Relaxed structures: Pb3SeTe2

Films of Pb3SeTe2 with (11-20) faces were cut to different thicknesses. Each has the bulk's composition, and bare surfaces. Indices refer to the conventional cell of the ordered crystal (P-3m1). On the cubic axes of the simpler crystal in which Se and Te aren't told apart, (11-20) is of the type {110}. The in-plane lattice was held at the bulk's, and all atoms relaxed.

The (11-20) surface of Pb3SeTe2 (P-3m1), 4.6 Å film, relaxed in PBE (GPAW):
12
Lattice="11.1488 0 0 0 7.8833 0 0 0 15.28" pbc="T T F"
Te 1.93 1.328 6.394
Te 9.219 6.556 6.394
Pb 7.359 1.38 6.785
Se 5.574 3.942 6.751
Pb 3.79 6.504 6.785
Pb 0 3.942 6.924
Pb 0 0 8.356
Se 5.574 0 8.529
Pb 3.79 2.562 8.495
Pb 7.359 5.321 8.495
Te 9.219 2.614 8.886
Te 1.93 5.269 8.886

The (11-20) surface of Pb3SeTe2 (P-3m1), 6.8 Å film, relaxed in PBE (GPAW):
18
Lattice="11.1488 0 0 0 7.8833 0 0 0 17.56" pbc="T T F"
Te 1.88 1.29 6.486
Te 9.269 6.593 6.486
Pb 0 3.942 6.582
Pb 7.195 1.447 6.698
Se 5.574 3.942 6.728
Pb 3.954 6.436 6.698
Pb 0 0 8.78
Se 5.574 0 8.78
Pb 3.683 2.558 8.78
Te 9.249 2.638 8.78
Te 1.9 5.246 8.78
Pb 7.466 5.325 8.78
Se 5.574 3.942 10.832
Pb 7.195 1.447 10.862
Pb 3.954 6.436 10.862
Pb 0 3.942 10.978
Te 1.88 1.29 11.074
Te 9.269 6.593 11.074

The (11-20) surface of Pb3SeTe2 (P-3m1), 9.1 Å film, relaxed in PBE (GPAW):
24
Lattice="11.1488 0 0 0 7.8833 0 0 0 19.84" pbc="T T F"
Te 1.951 1.315 6.299
Te 9.198 6.568 6.299
Se 5.574 3.942 6.599
Pb 7.295 1.357 6.745
Pb 0 3.942 6.688
Pb 3.854 6.526 6.745
Pb 0 0 8.299
Pb 3.793 2.587 8.424
Pb 7.355 5.297 8.424
Se 5.574 0 8.615
Te 9.27 2.648 8.727
Te 1.879 5.235 8.727
Te 1.879 1.293 11.113
Te 9.27 6.59 11.113
Se 5.574 3.942 11.225
Pb 7.355 1.355 11.416
Pb 3.793 6.528 11.416
Pb 0 3.942 11.541
Pb 3.854 2.585 13.095
Pb 7.295 5.298 13.095
Pb 0 0 13.152
Se 5.574 0 13.241
Te 9.198 2.626 13.541
Te 1.951 5.257 13.541
